Relaxed structures: MgTi2O5

Films of MgTi2O5 with (001) faces were cut to different thicknesses. Each has the bulk's composition, and bare surfaces. The in-plane lattice was held at the bulk's, and all atoms relaxed.

MgTi2O5 (Cmcm), relaxed in LDA (VASP):
{"group": "Cmcm", "cell": {"a": 3.703, "b": 9.627, "c": 9.883}, "sites": [["Mg", "4c", 0, 0.1974, 0.75], ["O", "4c", 0, 0.2166, 0.25], ["O", "8f", 0, 0.0469, 0.6137], ["O", "8f", 0, 0.3132, 0.5621], ["Ti", "8f", 0, 0.1336, 0.0662]]}

The (001) surface of MgTi2O5 (Cmcm), 4.9 Å film, relaxed in LDA (VASP):
8
Lattice="5.1573 0.0001 0 -1.3293 3.456 0 0 0 16.7144" pbc="T T F"
O 2.927 1.126 6.357
Ti 2.656 3.005 6.663
O 0.362 0.139 6.983
Mg 1.658 0.638 8.357
O 1.835 2.689 8.357
O 0.362 0.139 9.732
Ti 2.656 3.005 10.051
O 2.927 1.126 10.358

The (001) surface of MgTi2O5 (Cmcm), 9.9 Å film, relaxed in LDA (VASP):
16
Lattice="5.1573 0.0001 0 -1.3293 3.456 0 0 0 21.6561" pbc="T T F"
O 2.852 1.097 6.407
Ti 2.6 2.984 6.704
O 0.314 0.121 6.975
Mg 1.688 0.649 8.23
O 1.825 2.685 8.39
O 0.412 0.158 9.7
O 2.812 1.082 10.212
Ti 2.616 2.99 10.223
Ti 1.212 0.466 11.433
O 1.016 2.374 11.444
O 3.416 3.298 11.957
O 2.003 0.771 13.266
Mg 2.14 2.807 13.426
O 3.514 3.335 14.682
Ti 1.228 0.472 14.952
O 0.976 2.359 15.249

The (001) surface of MgTi2O5 (Cmcm), 14.8 Å film, relaxed in LDA (VASP):
24
Lattice="5.1573 0.0001 0 -1.3293 3.456 0 0 0 26.5978" pbc="T T F"
O 2.873 1.105 6.401
Ti 2.621 2.992 6.697
O 0.334 0.128 6.974
Mg 1.706 0.656 8.235
O 1.844 2.693 8.383
O 0.436 0.168 9.702
O 2.832 1.089 10.218
Ti 2.646 3.001 10.203
O 1.035 2.382 11.448
Ti 1.229 0.473 11.469
O 3.429 3.303 11.953
O 1.965 0.756 13.299
Mg 2.071 2.78 13.299
O 3.429 3.303 14.645
Ti 1.229 0.473 15.129
O 1.035 2.382 15.15
O 2.832 1.089 16.38
Ti 2.646 3.001 16.395
O 0.436 0.168 16.896
O 1.844 2.693 18.214
Mg 1.706 0.656 18.363
O 0.334 0.128 19.624
Ti 2.621 2.992 19.901
O 2.873 1.105 20.197
